Monoclinic Ta3NbV2AsP5 from first principles

This crystal was derived from Ta3Nb3AsP5 (Cm; itself made from NbP by substitution) by replacing 66.7% of the Nb by V in an ordered pattern.

Method
The geometry is from PBEsol (VASP, 500 eV cutoff) under symmetry constraints. Values from the machine-learned potential MACE-MPA-0 follow a separate relaxation.

Computing times, on virtual CPUs of a shared server
Method | k-points | One run
PBEsol (VASP) | 9×9×3 | 3.5 min on 8 CPUs
MACE-MPA-0 | n/a | under 1 s on 1 CPU
One run is the wall time to compute the 12-atom cell from scratch, at fixed geometry with those k-points, plus any analysis of its bands, orbitals and charges, which differs between methods.

The density of states is a broadened average over interpolated bands, and can be 20% or more from the value at the Fermi level itself. The formation energy's elemental references include orthorhombic P.

Structure
The crystal is monoclinic (Cm). Its primitive cell in extended XYZ format, in Å:
12
Lattice="0 -3.2692 0 -1.6396 1.6346 -5.5617 9.868 0 0.0023" pbc="T T T"
P 8.246 -1.635 -4.669
P 0.079 -1.635 -1.928
P 6.515 -1.635 -1.875
P 1.639 -1.635 -4.552
P 3.279 -1.635 -1.932
As 4.934 -1.635 -4.544
Nb 4.864 -1.635 -0.006
V 4.917 0 -2.697
V 1.662 0 -2.774
Ta 8.263 -1.635 -0.054
Ta 8.224 0 -2.788
Ta 1.677 -1.635 -0.021

Properties
Property | Method and value
Formation energy (eV/atom) | PBEsol gives −0.906, MACE-MPA-0 gives −0.788
Volume per atom (Å³) | PBEsol gives 14.95, MACE-MPA-0 gives 15.17
Bulk modulus (GPa) | MACE-MPA-0 gives 197
Density of states within 0.4 eV of E_F (states/eV per atom) | PBEsol gives 0.30

It has no band gap in PBEsol, and the states at the Fermi level are mainly V d and Ta d.

Stability
At 0 K, MACE-MPA-0 finds no imaginary vibration in a supercell of 24 atoms. Its PBEsol energy of mixing from Ta3Nb3AsP5 and Ta3V3AsP5 in the Cm structure is +11 meV/atom.